Relaxed structures: Bi2S3O12

In Bi2S3O12, one S atom in 6 (site 1 of 2) was replaced by Se or Nb. All runs used one cell of 34 atoms, in which the atoms and the lattice relaxed.

Se substituting for S (site 1 of 2) in Bi2S3O12 (C2/c), 1 in 6, relaxed in r2SCAN:
{"group": "C2", "cell": {"a": 17.657, "b": 6.813, "c": 8.391, "beta": 101.42}, "sites": [["Bi", "4c", 0.1505, 0.8943, 0.3071], ["Bi", "4c", 0.1512, 0.1094, 0.8039], ["O", "4c", 0.0217, 0.1851, 0.6491], ["O", "4c", 0.0249, 0.7903, 0.1663], ["O", "4c", 0.0686, 0.9402, 0.4931], ["O", "4c", 0.0765, 0.0616, 0.9993], ["O", "4c", 0.143, 0.4136, 0.9155], ["O", "4c", 0.1442, 0.5917, 0.4184], ["O", "4c", 0.1514, 0.7508, 0.8378], ["O", "4c", 0.1519, 0.255, 0.3378], ["O", "4c", 0.1975, 0.6509, 0.1206], ["O", "4c", 0.2, 0.3537, 0.6202], ["O", "4c", 0.2291, 0.9431, 0.5786], ["O", "4c", 0.2299, 0.0622, 0.0752], ["S", "2b", 0, 0.0656, 0.5], ["S", "4c", 0.1889, 0.5959, 0.9452], ["S", "4c", 0.19, 0.4091, 0.4446], ["Se", "2a", 0, 0.9206, 0]]}

Se substituting for S (site 1 of 2) in Bi2S3O12 (C2/c), 1 in 6, relaxed in PBEsol:
{"group": "C2", "cell": {"a": 17.631, "b": 6.817, "c": 8.322, "beta": 101.63}, "sites": [["Bi", "4c", 0.1514, 0.8975, 0.3021], ["Bi", "4c", 0.1516, 0.1069, 0.7992], ["O", "4c", 0.0214, 0.1908, 0.6517], ["O", "4c", 0.0248, 0.7855, 0.1695], ["O", "4c", 0.0697, 0.9458, 0.4955], ["O", "4c", 0.0779, 0.0566, 0.0028], ["O", "4c", 0.1431, 0.412, 0.915], ["O", "4c", 0.1442, 0.5929, 0.4173], ["O", "4c", 0.1513, 0.7499, 0.8343], ["O", "4c", 0.152, 0.2556, 0.3335], ["O", "4c", 0.1995, 0.651, 0.1215], ["O", "4c", 0.201, 0.3528, 0.6207], ["O", "4c", 0.228, 0.9443, 0.5798], ["O", "4c", 0.2288, 0.0604, 0.0775], ["S", "2b", 0, 0.0709, 0.5], ["S", "4c", 0.1895, 0.5945, 0.943], ["S", "4c", 0.1903, 0.4102, 0.4423], ["Se", "2a", 0, 0.9159, 0]]}

Se substituting for S (site 1 of 2) in Bi2S3O12 (C2/c), 1 in 6, relaxed in r2SCAN+D3(BJ)-ATM:
{"group": "C2", "cell": {"a": 17.585, "b": 6.795, "c": 8.308, "beta": 101.33}, "sites": [["Bi", "4c", 0.1507, 0.8964, 0.3042], ["Bi", "4c", 0.151, 0.1075, 0.8009], ["O", "4c", 0.0208, 0.191, 0.6509], ["O", "4c", 0.0244, 0.7851, 0.1685], ["O", "4c", 0.0693, 0.9462, 0.4956], ["O", "4c", 0.077, 0.0561, 0.0015], ["O", "4c", 0.1425, 0.4108, 0.9169], ["O", "4c", 0.1437, 0.5944, 0.4199], ["O", "4c", 0.1509, 0.7477, 0.8348], ["O", "4c", 0.1514, 0.2581, 0.3346], ["O", "4c", 0.1973, 0.6507, 0.1211], ["O", "4c", 0.1995, 0.3534, 0.6206], ["O", "4c", 0.2293, 0.9456, 0.5792], ["O", "4c", 0.2301, 0.0592, 0.0761], ["S", "2b", 0, 0.0717, 0.5], ["S", "4c", 0.1884, 0.5935, 0.9443], ["S", "4c", 0.1894, 0.4113, 0.4436], ["Se", "2a", 0, 0.9147, 0]]}

Nb substituting for S (site 1 of 2) in Bi2S3O12 (C2/c), 1 in 6, relaxed in r2SCAN:
{"group": "C2", "cell": {"a": 18.208, "b": 6.906, "c": 9.156, "beta": 104.97}, "sites": [["Bi", "4c", 0.1459, 0.8268, 0.8356], ["Bi", "4c", 0.1497, 0.167, 0.3246], ["Nb", "2b", 0, 0.0082, 0.5], ["O", "4c", 0.0281, 0.0979, 0.1349], ["O", "4c", 0.0473, 0.8489, 0.6586], ["O", "4c", 0.0624, 0.8458, 0.9819], ["O", "4c", 0.0705, 0.1686, 0.4532], ["O", "4c", 0.1317, 0.504, 0.8744], ["O", "4c", 0.1426, 0.4953, 0.3885], ["O", "4c", 0.1431, 0.8375, 0.3751], ["O", "4c", 0.1462, 0.1703, 0.84], ["O", "4c", 0.1927, 0.6831, 0.6204], ["O", "4c", 0.2016, 0.3145, 0.088], ["O", "4c", 0.2359, 0.1614, 0.5624], ["O", "4c", 0.2407, 0.8765, 0.1141], ["S", "2a", 0, 0.9777, 0], ["S", "4c", 0.1847, 0.6687, 0.4545], ["S", "4c", 0.1867, 0.3405, 0.922]]}

Nb substituting for S (site 1 of 2) in Bi2S3O12 (C2/c), 1 in 6, relaxed in PBEsol:
{"group": "C2", "cell": {"a": 18.221, "b": 6.913, "c": 9.186, "beta": 105.29}, "sites": [["Bi", "4c", 0.1469, 0.8264, 0.3365], ["Bi", "4c", 0.1498, 0.1686, 0.8252], ["Nb", "2a", 0, 0.0105, 0], ["O", "4c", 0.0297, 0.0986, 0.6349], ["O", "4c", 0.0481, 0.8511, 0.1569], ["O", "4c", 0.062, 0.8446, 0.4797], ["O", "4c", 0.0696, 0.1716, 0.9514], ["O", "4c", 0.1321, 0.5029, 0.3777], ["O", "4c", 0.1419, 0.4965, 0.8886], ["O", "4c", 0.1429, 0.8391, 0.8742], ["O", "4c", 0.1463, 0.1683, 0.3413], ["O", "4c", 0.1948, 0.6847, 0.121], ["O", "4c", 0.2019, 0.3103, 0.5922], ["O", "4c", 0.2354, 0.1617, 0.0645], ["O", "4c", 0.2395, 0.8739, 0.6084], ["S", "2b", 0, 0.9769, 0.5], ["S", "4c", 0.1852, 0.67, 0.9542], ["S", "4c", 0.1869, 0.3382, 0.4256]]}
